Relaxed structures: BaSrCuO3

In BaSrCuO3, every Cu atom was replaced by Mg, Cr, Zn or Pd. Each began in the structure of BaSrCuO3, and the atoms and the lattice relaxed within its symmetry.

BaSrPdO3 (Imm2), held on the lattice of BaSrCuO3, relaxed in PBEsol (VASP):
{"group": "Imm2", "cell": {"a": 3.661, "b": 4.028, "c": 12.745}, "sites": [["Ba", "2b", 0, 0.5, 0.3527], ["O", "2a", 0, 0, 0.0137], ["O", "2b", 0, 0.5, 0.1544], ["O", "2b", 0, 0.5, 0.8365], ["Pd", "2b", 0, 0.5, 0.9971], ["Sr", "2b", 0, 0.5, 0.6456]]}
